Relaxed structures: SnPbZrNbO6

A uniaxial stress strained SnPbZrNbO6 along [100]. Positive strain is tensile. Indices refer to the conventional cell of the ordered crystal (Imm2). On the tetragonal axes of the simpler crystal in which Sn and Pb aren't told apart, [100] is of the type <100>. The atoms and the rest of the lattice relaxed, so that the only stress is the imposed one.

SnPbZrNbO6 (Imm2), unstable to distortion according to a learned potential, relaxed in r2SCAN (VASP):
{"group": "Imm2", "cell": {"a": 5.791, "b": 5.817, "c": 8.396}, "sites": [["Nb", "2a", 0, 0, 0.781], ["O", "2a", 0, 0, 0.002], ["O", "2a", 0, 0, 0.5172], ["O", "8e", 0.2394, 0.2539, 0.739], ["Pb", "2b", 0, 0.5, 0.0645], ["Sn", "2b", 0, 0.5, 0.5839], ["Zr", "2a", 0, 0, 0.2855]]}

SnPbZrNbO6 (Imm2), -1.5% uniaxial strain along [100], relaxed in r2SCAN (VASP):
{"group": "Imm2", "cell": {"a": 5.704, "b": 5.887, "c": 8.404}, "sites": [["Nb", "2a", 0, 0, 0.2193], ["O", "2a", 0, 0, 0.4822], ["O", "2a", 0, 0, 0.9985], ["O", "8e", 0.239, 0.2552, 0.2611], ["Pb", "2b", 0, 0.5, 0.9344], ["Sn", "2b", 0, 0.5, 0.4171], ["Zr", "2a", 0, 0, 0.7138]]}

SnPbZrNbO6 (Imm2), -1.5% uniaxial strain along [100], relaxed in PBEsol (VASP):
{"group": "Imm2", "cell": {"a": 5.691, "b": 5.843, "c": 8.326}, "sites": [["Nb", "2a", 0, 0, 0.2199], ["O", "2a", 0, 0, 0.4811], ["O", "2a", 0, 0, 0.9956], ["O", "8e", 0.2398, 0.2524, 0.2595], ["Pb", "2b", 0, 0.5, 0.9381], ["Sn", "2b", 0, 0.5, 0.421], ["Zr", "2a", 0, 0, 0.7158]]}

SnPbZrNbO6 (Imm2), +1.5% uniaxial strain along [100], relaxed in r2SCAN (VASP):
{"group": "Imm2", "cell": {"a": 5.768, "b": 5.878, "c": 8.368}, "sites": [["Nb", "2a", 0, 0, 0.7804], ["O", "2a", 0, 0, 0.0023], ["O", "2a", 0, 0, 0.517], ["O", "8e", 0.2466, 0.2607, 0.2393], ["Pb", "2b", 0, 0.5, 0.5639], ["Sn", "2b", 0, 0.5, 0.0849], ["Zr", "2a", 0, 0, 0.2844]]}

SnPbZrNbO6 (Imm2), +1.5% uniaxial strain along [100], relaxed in PBEsol (VASP):
{"group": "Imm2", "cell": {"a": 5.727, "b": 5.864, "c": 8.289}, "sites": [["Nb", "2a", 0, 0, 0.7793], ["O", "2a", 0, 0, 0.0048], ["O", "2a", 0, 0, 0.5183], ["O", "8e", 0.2484, 0.2603, 0.2409], ["Pb", "2b", 0, 0.5, 0.5608], ["Sn", "2b", 0, 0.5, 0.081], ["Zr", "2a", 0, 0, 0.2824]]}

SnPbZrNbO6 (Imm2), +3% uniaxial strain along [100], relaxed in r2SCAN (VASP):
{"group": "Imm2", "cell": {"a": 5.714, "b": 5.964, "c": 8.346}, "sites": [["Nb", "2a", 0, 0, 0.7799], ["O", "2a", 0, 0, 0.0026], ["O", "2a", 0, 0, 0.5168], ["O", "8e", 0.2472, 0.2606, 0.2396], ["Pb", "2b", 0, 0.5, 0.5634], ["Sn", "2b", 0, 0.5, 0.0858], ["Zr", "2a", 0, 0, 0.2835]]}

SnPbZrNbO6 (Imm2), +3% uniaxial strain along [100], relaxed in PBEsol (VASP):
{"group": "Imm2", "cell": {"a": 5.666, "b": 5.951, "c": 8.272}, "sites": [["Nb", "2a", 0, 0, 0.7788], ["O", "2a", 0, 0, 0.005], ["O", "2a", 0, 0, 0.5182], ["O", "8e", 0.2489, 0.2602, 0.2412], ["Pb", "2b", 0, 0.5, 0.5601], ["Sn", "2b", 0, 0.5, 0.082], ["Zr", "2a", 0, 0, 0.2816]]}

SnPbZrNbO6 (Imm2), +3% uniaxial strain along [100], other dimensions held, relaxed in r2SCAN (VASP):
{"group": "Imm2", "cell": {"a": 5.817, "b": 5.964, "c": 8.397}, "sites": [["Nb", "2a", 0, 0, 0.7785], ["O", "2a", 0, 0, 0.5153], ["O", "2a", 0, 0, 0.9993], ["O", "8e", 0.2466, 0.2605, 0.2394], ["Pb", "2b", 0, 0.5, 0.5675], ["Sn", "2b", 0, 0.5, 0.0885], ["Zr", "2a", 0, 0, 0.2835]]}

SnPbZrNbO6 (Imm2), +3% uniaxial strain along [100], other dimensions held, relaxed in PBEsol (VASP):
{"group": "Imm2", "cell": {"a": 5.778, "b": 5.951, "c": 8.314}, "sites": [["Nb", "2a", 0, 0, 0.7773], ["O", "2a", 0, 0, 0.0017], ["O", "2a", 0, 0, 0.5166], ["O", "8e", 0.2485, 0.2601, 0.2409], ["Pb", "2b", 0, 0.5, 0.5647], ["Sn", "2b", 0, 0.5, 0.085], ["Zr", "2a", 0, 0, 0.2814]]}
